Relaxed structures: In4AsN3

A uniaxial stress strained In4AsN3 along [111]. Positive strain is tensile. The atoms and the rest of the lattice relaxed, so that the only stress is the imposed one.

In4AsN3 (P-43m), +0.75% uniaxial strain along [111], relaxed in PBE (Quantum ESPRESSO):
{"group": "R3m", "cell": {"a": 7.516, "c": 9.293}, "sites": [["As", "3a", 0, 0, 0.5018], ["In", "3a", 0, 0, 0.7733], ["In", "9b", 0.0299, 0.515, 0.7414], ["N", "9b", 0.1668, 0.3336, 0.8336]]}

In4AsN3 (P-43m), +1.5% uniaxial strain along [111], relaxed in PBE (Quantum ESPRESSO):
{"group": "R3m", "cell": {"a": 7.502, "c": 9.362}, "sites": [["As", "3a", 0, 0, 0.5034], ["In", "3a", 0, 0, 0.7736], ["In", "9b", 0.0293, 0.5146, 0.7406], ["N", "9b", 0.1669, 0.3339, 0.8337]]}

In4AsN3 (P-43m), +2.25% uniaxial strain along [111], relaxed in PBE (Quantum ESPRESSO):
{"group": "R3m", "cell": {"a": 7.488, "c": 9.432}, "sites": [["As", "3a", 0, 0, 0.0049], ["In", "3a", 0, 0, 0.2739], ["In", "9b", 0.0286, 0.5143, 0.2398], ["N", "9b", 0.1671, 0.3341, 0.3339]]}

In4AsN3 (P-43m), +2.25% uniaxial strain along [111], other dimensions held, relaxed in PBE (Quantum ESPRESSO):
{"group": "R3m", "cell": {"a": 7.531, "c": 9.432}, "sites": [["As", "3a", 0, 0, 0.0038], ["In", "3a", 0, 0, 0.2735], ["In", "9b", 0.029, 0.5145, 0.2405], ["N", "9b", 0.1669, 0.3339, 0.3338]]}
